SrCr2SnO6 (Amm2)

The starting structure is that of CaPbTi2O6 (Amm2), with Ti replaced by Cr, Pb replaced by Sn, and Ca replaced by Sr.

VASP relaxed the atoms and the lattice in PBE+U, with PBE PAW potentials (O, Cr_pv, Sr_sv, Sn_d), a 520 eV cutoff, Gaussian smearing of 0.05 eV, U = 3.7 eV on Cr d and 6×4×4 k-points along the computed cell's own vectors. r2SCAN was run once at that geometry, with no U, from the same starting spins. Its potential for Cr has the 3p shell in the core. The spins are collinear and spin–orbit coupling is left out, so no moment has an orbital part. An atom's moment is the part within a sphere round it, so the atoms' moments needn't add up to the cell's. In a test, such moments on V to Ni lay typically 0.2 to 0.4 μB from measured ordered moments. In a test, a search of spin orders like the one below ended with antiparallel spins for three in four known antiferromagnets, and with parallel ones for seven in eight ferromagnets.

Computing times, on virtual CPUs of a shared server
Method | k-points | Work | Runs | Total CPU time
PBE+U (VASP) | 6×4×4 | 1 cell of 10 atoms, relaxed | 7 | 87 min
r2SCAN (VASP) | 6×4×4 | 1 cell of 10 atoms, fixed geometry | 1 | 13 min
A total includes any relaxation, mostly from another method's geometry, and further runs for band edges, spin states, other properties or references, whose cells and meshes can differ.

A machine-learned potential finds that the relaxed structure, once disturbed, distorts and gains about 33 meV per atom or more. In a metal, r2SCAN tends to overstate moments. The PBE+U formation energy is against the pure elements, each relaxed by the same method but with no U on Cr. It includes the fitted corrections of Wang et al. (2021) that the Materials Project uses: −0.687 eV for each O and −1.999 eV for each Cr. In a test on known compounds, such values lay typically 0.05 eV per atom from measured enthalpies, and over 0.18 in one case of ten. It doesn't show whether the crystal is stable against other compounds.

Property | Method and value
Net spin moment of the 10-atom cell | PBE+U gives 5.54 μB, r2SCAN gives 5.26 μB
Formation energy | PBE+U gives −2.226 eV/atom
Volume | PBE+U gives 11.90 Å³ per atom

In PBE+U the state given has parallel spins, and no gap or one of under 0.1 eV. Its spins started with sizes of 4 μB on Cr. The crystal was first relaxed from a start with parallel spins, and two other patterns of signs were then tried at that geometry. The first state is the one given. The nearest other had antiparallel spins that cancel, and lay 4 meV per atom of Cr above it. So small a difference leaves the true order open. The relaxation kept the symmetry of the atoms and their starting spins. Any distortions of under 0.02 Å were then averaged out.

The crystal is orthorhombic, Amm2 (No. 38), with a = 3.963 Å, b = 7.908 Å, c = 7.596 Å. These and the sites are of the conventional cell, and the computed one has 10 atoms.

Element | Site | Position | Spin moment in PBE+U (μB) | Spin moment in r2SCAN (μB)
O | 4e | 1/2, 0.1934, 0.0114 | −0.08 | −0.05
O | 4d | 0, 0.2139, 0.2849 | −0.02 | −0.01
O | 2b | 1/2, 0, 0.3324 | −0.04 | −0.04
O | 2b | 1/2, 0, 0.6876 | −0.01 | −0.01
Cr | 4e | 1/2, 0.2487, 0.2601 | 2.80 | 2.64
Sr | 2a | 0, 0, 0.9954 | 0.00 | 0.00
Sn | 2a | 0, 0, 0.4637 | 0.03 | 0.01